Relaxed structures: GaAlSb2

In GaAlSb2, one Ga atom in 6 (site 1 of 2) was replaced by Ge, Sn or Hg. All runs used one cell of 24 atoms, in which the atoms and the lattice relaxed.

GaAlSb2 (P-4m2), relaxed in r2SCAN+rVV10 (our DFT code):
{"group": "P-4m2", "cell": {"a": 4.337, "c": 18.386}, "sites": [["Al", "1a", 0, 0, 0], ["Al", "2f", 0.5, 0.5, 0.1681], ["Ga", "1c", 0.5, 0.5, 0.5], ["Ga", "2e", 0, 0, 0.3348], ["Sb", "2g", 0, 0.5, 0.084], ["Sb", "2g", 0, 0.5, 0.4174], ["Sb", "2g", 0, 0.5, 0.7481]]}

GaAlSb2 (P-4m2), relaxed in HSE06 (our DFT code):
{"group": "P-4m2", "cell": {"a": 4.353, "c": 18.457}, "sites": [["Al", "1a", 0, 0, 0], ["Al", "2f", 0.5, 0.5, 0.1675], ["Ga", "1c", 0.5, 0.5, 0.5], ["Ga", "2e", 0, 0, 0.3342], ["Sb", "2g", 0, 0.5, 0.0837], ["Sb", "2g", 0, 0.5, 0.4171], ["Sb", "2g", 0, 0.5, 0.7489]]}

GaAlSb2 (P-4m2), relaxed in LDA (CP2K):
{"group": "P-4m2", "cell": {"a": 4.3, "c": 18.222}, "sites": [["Al", "1a", 0, 0, 0], ["Al", "2f", 0.5, 0.5, 0.1679], ["Ga", "1c", 0.5, 0.5, 0.5], ["Ga", "2e", 0, 0, 0.3347], ["Sb", "2g", 0, 0.5, 0.084], ["Sb", "2g", 0, 0.5, 0.4173], ["Sb", "2g", 0, 0.5, 0.7484]]}

Ge substituting for Ga (site 1 of 2) in GaAlSb2 (P-4m2), 1 in 6, relaxed in r2SCAN (our DFT code):
24
Lattice="-4.3703 4.3673 0 -4.3703 -4.3673 0 4.3703 0 18.4982" pbc="T T T"
Al -4.37 0 -0.001
Sb -6.565 0 1.536
Sb -2.175 0 1.536
Al -2.185 -2.184 3.08
Al -2.185 2.184 3.08
Sb -4.37 -2.129 4.617
Sb -4.37 2.129 4.617
Ga -4.37 0 6.195
Ge 0 0 6.177
Sb -6.513 0 7.748
Sb -2.227 0 7.748
Ga -2.185 -2.184 9.276
Ga -2.185 2.184 9.276
Sb 0 -2.175 10.797
Sb 0 2.175 10.797
Ga -4.37 0 12.313
Ga 0 0 12.338
Sb -2.193 0 13.853
Sb 2.193 0 13.853
Al -2.185 -2.184 15.395
Al -2.185 2.184 15.395
Sb 0 -2.176 16.94
Sb 0 2.176 16.94
Al -4.37 0 18.471

Ge substituting for Ga (site 1 of 2) in GaAlSb2 (P-4m2), 1 in 6, relaxed in PBEsol (our DFT code):
24
Lattice="-4.3591 4.3558 0 -4.3591 -4.3558 0 4.3591 0 18.4077" pbc="T T T"
Sb -6.542 0 1.532
Sb -2.176 0 1.532
Al -2.18 -2.178 3.069
Al -2.18 2.178 3.069
Sb -4.359 -2.134 4.606
Sb -4.359 2.134 4.606
Ga -4.359 0 6.166
Ge 0 0 6.153
Sb -6.503 0 7.705
Sb -2.215 0 7.705
Ga -2.18 -2.178 9.228
Ga -2.18 2.178 9.228
Sb 0 -2.175 10.74
Sb 0 2.175 10.74
Ga -4.359 0 12.256
Ga 0 0 12.267
Sb -2.182 0 13.78
Sb 2.182 0 13.78
Al -2.18 -2.178 15.317
Al -2.18 2.178 15.317
Sb 0 -2.175 16.857
Sb 0 2.175 16.857
Al -4.359 0 18.389
Al 0 0 18.401

Ge substituting for Ga (site 1 of 2) in GaAlSb2 (P-4m2), 1 in 6, relaxed in r2SCAN+rVV10 (our DFT code):
24
Lattice="-4.3534 4.3498 0 -4.3534 -4.3498 0 4.3534 0 18.4196" pbc="T T T"
Al -4.353 0 0.001
Sb -6.541 0 1.533
Sb -2.166 0 1.533
Al -2.177 -2.175 3.073
Al -2.177 2.175 3.073
Sb -4.353 -2.12 4.605
Sb -4.353 2.12 4.605
Ga -4.353 0 6.173
Ge 0 0 6.157
Sb -6.487 0 7.717
Sb -2.22 0 7.717
Ga -2.177 -2.175 9.235
Ga -2.177 2.175 9.235
Sb 0 -2.166 10.747
Sb 0 2.166 10.747
Ga -4.353 0 12.255
Ga 0 0 12.282
Sb -2.185 0 13.787
Sb 2.185 0 13.787
Al -2.177 -2.175 15.325
Al -2.177 2.175 15.325
Sb 0 -2.167 16.866
Sb 0 2.167 16.866
Al -4.353 0 18.392

Ge substituting for Ga (site 1 of 2) in GaAlSb2 (P-4m2), 1 in 6, relaxed in HSE06 (our DFT code):
24
Lattice="-4.3681 4.3651 0 -4.3681 -4.3651 0 4.3681 0 18.4963" pbc="T T T"
Al -4.368 0 0.001
Sb -6.563 0 1.534
Sb -2.174 0 1.534
Al -2.184 -2.183 3.074
Al -2.184 2.183 3.074
Sb -4.368 -2.128 4.61
Sb -4.368 2.128 4.61
Ga -4.368 0 6.187
Ge 0 0 6.17
Sb -6.51 0 7.741
Sb -2.226 0 7.741
Ga -2.184 -2.183 9.273
Ga -2.184 2.183 9.273
Sb 0 -2.173 10.798
Sb 0 2.173 10.798
Ga -4.368 0 12.317
Ga 0 0 12.345
Sb -2.193 0 13.861
Sb 2.193 0 13.861
Al -2.184 -2.183 15.401
Al -2.184 2.183 15.401
Sb 0 -2.174 16.943
Sb 0 2.174 16.943
Al -4.368 0 18.47

Sn substituting for Ga (site 1 of 2) in GaAlSb2 (P-4m2), 1 in 6, relaxed in r2SCAN (our DFT code):
24
Lattice="-4.4045 4.375 0 -4.4045 -4.375 0 4.4045 0 18.6383" pbc="T T T"
Sb -6.618 0 1.496
Sb -2.191 0 1.496
Al -2.202 -2.188 3.033
Al -2.202 2.188 3.033
Sb -4.405 -2.1 4.556
Sb -4.405 2.1 4.556
Ga -4.405 0 6.195
Sn 0 0 6.296
Sb -6.432 0 7.895
Sb -2.377 0 7.895
Ga -2.202 -2.188 9.419
Ga -2.202 2.188 9.419
Sb 0 -2.158 10.924
Sb 0 2.158 10.924
Ga -4.405 0 12.428
Ga 0 0 12.488
Sb -2.215 0 13.973
Sb 2.215 0 13.973
Al -2.202 -2.188 15.513
Al -2.202 2.188 15.513
Sb 0 -2.18 17.048
Sb 0 2.18 17.048
Al -4.405 0 18.578
Al 0 0 18.602

Sn substituting for Ga (site 1 of 2) in GaAlSb2 (P-4m2), 1 in 6, relaxed in PBEsol (our DFT code):
24
Lattice="-4.383 4.3764 0 -4.383 -4.3764 0 4.383 0 18.5338" pbc="T T T"
Sb -6.593 0 1.492
Sb -2.173 0 1.492
Al -2.191 -2.188 3.017
Al -2.191 2.188 3.017
Sb -4.383 -2.066 4.54
Sb -4.383 2.066 4.54
Ga -4.383 0 6.197
Sn 0 0 6.209
Sb -6.442 0 7.851
Sb -2.324 0 7.851
Ga -2.191 -2.188 9.366
Ga -2.191 2.188 9.366
Sb 0 -2.166 10.865
Sb 0 2.166 10.865
Ga -4.383 0 12.358
Ga 0 0 12.408
Sb -2.203 0 13.893
Sb 2.203 0 13.893
Al -2.191 -2.188 15.422
Al -2.191 2.188 15.422
Sb 0 -2.177 16.955
Sb 0 2.177 16.955
Al -4.383 0 18.463
Al 0 0 18.504

Sn substituting for Ga (site 1 of 2) in GaAlSb2 (P-4m2), 1 in 6, relaxed in r2SCAN+rVV10 (our DFT code):
24
Lattice="-4.3872 4.3568 0 -4.3872 -4.3568 0 4.3872 0 18.5446" pbc="T T T"
Sb -6.593 0 1.491
Sb -2.181 0 1.491
Al -2.194 -2.178 3.024
Al -2.194 2.178 3.024
Sb -4.387 -2.094 4.54
Sb -4.387 2.094 4.54
Ga -4.387 0 6.161
Sn 0 0 6.279
Sb -6.399 0 7.858
Sb -2.375 0 7.858
Ga -2.194 -2.178 9.372
Ga -2.194 2.178 9.372
Sb 0 -2.145 10.866
Sb 0 2.145 10.866
Ga -4.387 0 12.354
Ga 0 0 12.426
Sb -2.209 0 13.895
Sb 2.209 0 13.895
Al -2.194 -2.178 15.43
Al -2.194 2.178 15.43
Sb 0 -2.169 16.959
Sb 0 2.169 16.959
Al -4.387 0 18.482
Al 0 0 18.511

Sn substituting for Ga (site 1 of 2) in GaAlSb2 (P-4m2), 1 in 6, relaxed in HSE06 (our DFT code):
24
Lattice="-4.4023 4.3723 0 -4.4023 -4.3723 0 4.4023 0 18.6241" pbc="T T T"
Sb -6.616 0 1.495
Sb -2.189 0 1.495
Al -2.201 -2.186 3.028
Al -2.201 2.186 3.028
Sb -4.402 -2.101 4.548
Sb -4.402 2.101 4.548
Ga -4.402 0 6.179
Sn 0 0 6.289
Sb -6.426 0 7.881
Sb -2.379 0 7.881
Ga -2.201 -2.186 9.407
Ga -2.201 2.186 9.407
Sb 0 -2.156 10.915
Sb 0 2.156 10.915
Ga -4.402 0 12.42
Ga 0 0 12.484
Sb -2.215 0 13.97
Sb 2.215 0 13.97
Al -2.201 -2.186 15.508
Al -2.201 2.186 15.508
Sb 0 -2.177 17.04
Sb 0 2.177 17.04
Al -4.402 0 18.565
Al 0 0 18.593

Hg substituting for Ga (site 1 of 2) in GaAlSb2 (P-4m2), 1 in 6, relaxed in r2SCAN (our DFT code):
24
Lattice="-4.3523 4.352 0 -4.3523 -4.352 0 4.3523 0 18.7059" pbc="T T T"
Sb -6.557 0 1.515
Sb -2.147 0 1.515
Al -2.176 -2.176 3.082
Al -2.176 2.176 3.082
Sb -4.352 -2.097 4.619
Sb -4.352 2.097 4.619
Hg 0 0 6.239
Ga -4.352 0 6.262
Sb -6.469 0 7.889
Sb -2.236 0 7.889
Ga -2.176 -2.176 9.41
Ga -2.176 2.176 9.41
Sb 0 -2.15 10.956
Sb 0 2.15 10.956
Ga -4.352 0 12.456
Ga 0 0 12.513
Sb -2.192 0 14.02
Sb 2.192 0 14.02
Al -2.176 -2.176 15.569
Al -2.176 2.176 15.569
Sb 0 -2.159 17.118
Sb 0 2.159 17.118
Al -4.352 0 18.644
Al 0 0 18.704

Hg substituting for Ga (site 1 of 2) in GaAlSb2 (P-4m2), 1 in 6, relaxed in PBEsol (our DFT code):
24
Lattice="-4.3408 4.3376 0 -4.3408 -4.3376 0 4.3408 0 18.5995" pbc="T T T"
Al -4.341 0 0.009
Sb -6.543 0 1.515
Sb -2.139 0 1.515
Al -2.17 -2.169 3.077
Al -2.17 2.169 3.077
Sb -4.341 -2.093 4.611
Sb -4.341 2.093 4.611
Ga -4.341 0 6.235
Hg 0 0 6.205
Sb -6.461 0 7.832
Sb -2.221 0 7.832
Ga -2.17 -2.169 9.347
Ga -2.17 2.169 9.347
Sb 0 -2.142 10.883
Sb 0 2.142 10.883
Ga -4.341 0 12.375
Ga 0 0 12.437
Sb -2.188 0 13.932
Sb 2.188 0 13.932
Al -2.17 -2.169 15.479
Al -2.17 2.169 15.479
Sb 0 -2.149 17.022
Sb 0 2.149 17.022
Al -4.341 0 18.538

Hg substituting for Ga (site 1 of 2) in GaAlSb2 (P-4m2), 1 in 6, relaxed in r2SCAN+rVV10 (our DFT code):
24
Lattice="-4.3341 4.3325 0 -4.3341 -4.3325 0 4.3341 0 18.6384" pbc="T T T"
Al -4.334 0 0.002
Sb -6.532 0 1.513
Sb -2.136 0 1.513
Al -2.167 -2.166 3.077
Al -2.167 2.166 3.077
Sb -4.334 -2.087 4.611
Sb -4.334 2.087 4.611
Ga -4.334 0 6.247
Hg 0 0 6.22
Sb -6.443 0 7.861
Sb -2.225 0 7.861
Ga -2.167 -2.166 9.375
Ga -2.167 2.166 9.375
Sb 0 -2.138 10.913
Sb 0 2.138 10.913
Ga -4.334 0 12.403
Ga 0 0 12.466
Sb -2.185 0 13.963
Sb 2.185 0 13.963
Al -2.167 -2.166 15.509
Al -2.167 2.166 15.509
Sb 0 -2.147 17.054
Sb 0 2.147 17.054
Al -4.334 0 18.574

Hg substituting for Ga (site 1 of 2) in GaAlSb2 (P-4m2), 1 in 6, relaxed in HSE06 (our DFT code):
24
Lattice="-4.3454 4.3455 0 -4.3454 -4.3455 0 4.3454 0 18.7502" pbc="T T T"
Sb -6.546 0 1.509
Sb -2.145 0 1.509
Al -2.173 -2.173 3.073
Al -2.173 2.173 3.073
Sb -4.345 -2.097 4.612
Sb -4.345 2.097 4.612
Hg 0 0 6.25
Ga -4.345 0 6.267
Sb -6.458 0 7.911
Sb -2.233 0 7.911
Ga -2.173 -2.173 9.44
Ga -2.173 2.173 9.44
Sb 0 -2.147 10.992
Sb 0 2.147 10.992
Ga -4.345 0 12.499
Ga 0 0 12.554
Sb -2.187 0 14.066
Sb 2.187 0 14.066
Al -2.173 -2.173 15.614
Al -2.173 2.173 15.614
Sb 0 -2.157 17.161
Sb 0 2.157 17.161
Al -4.345 0 18.684
Al 0 0 18.742

Hg substituting for Ga (site 1 of 2) in GaAlSb2 (P-4m2), 1 in 6, relaxed in LDA (CP2K):
24
Lattice="-4.3016 4.2994 0 -4.3016 -4.2994 0 4.3016 0 18.4418" pbc="T T T"
Al -4.302 0 0.006
Sb -6.484 0 1.499
Sb -2.119 0 1.499
Al -2.151 -2.15 3.046
Al -2.151 2.15 3.046
Sb -4.302 -2.073 4.562
Sb -4.302 2.073 4.562
Ga -4.302 0 6.177
Hg 0 0 6.153
Sb -6.397 0 7.769
Sb -2.206 0 7.769
Ga -2.151 -2.15 9.272
Ga -2.151 2.15 9.272
Sb 0 -2.122 10.795
Sb 0 2.122 10.795
Ga -4.302 0 12.273
Ga 0 0 12.336
Sb -2.168 0 13.82
Sb 2.168 0 13.82
Al -2.151 -2.15 15.349
Al -2.151 2.15 15.349
Sb 0 -2.13 16.878
Sb 0 2.13 16.878
Al -4.302 0 18.38
